Computed properties of Zr2Sn2SSe7 (Cm)

The starting structure is that of SnSe2 (P-3m1), with 1/2 of the Sn replaced by Zr and 1/8 of the Se replaced by S in one ordered arrangement.

Method
We optimised the atoms and lattice with plane-wave PBE+D3(BJ) in GPAW, keeping the symmetry.

Computing times, on virtual CPUs of a shared server
Method | k-points | One run
PBE+D3(BJ) (GPAW) | 8×5×8 | 11 min on 8 CPUs
One run is the wall time to compute the 12-atom cell from scratch, at fixed geometry with those k-points, plus any analysis of its bands, orbitals and charges, which differs between methods.

The density of states is a broadened average over interpolated bands, and can be 20% or more from the value at the Fermi level itself. The orbitals' densities at the program's own Fermi level add up to more than the PBE+D3(BJ) density of states. Two such values in three are over 10% too low, and some by half. The formation energy's elemental references include the S8 molecule.

Structure
The crystal is monoclinic (Cm). Its primitive cell in POSCAR format:
Zr2Sn2SSe7
1.0
0 -3.7462 0
-6.6814 0 -0.0062
3.7436 1.8731 -11.8646
S Se Zr Sn
1 7 2 2
Direct
0.9381 0.2669 0.8763
0.3176 0.9874 0.6353
0.4329 0.7659 0.8658
0.817 0.4976 0.634
0.5663 0.2497 0.1327
0.6827 0.0078 0.3654
0.065 0.7197 0.13
0.1831 0.5199 0.3661
0.4924 0.4854 0.9849
0.7503 0.7551 0.5007
0.0044 0.9939 0.0088
0.25 0.2506 0.5001

Properties
Method | Formation energy (eV/atom) | Volume per atom (Å³) | Density of states within 0.4 eV of E_F (states/eV per atom)
PBE+D3(BJ) | −0.837 | 24.75 | 0.24

It has no band gap in PBE+D3(BJ), and the states at the Fermi level are mainly Se p.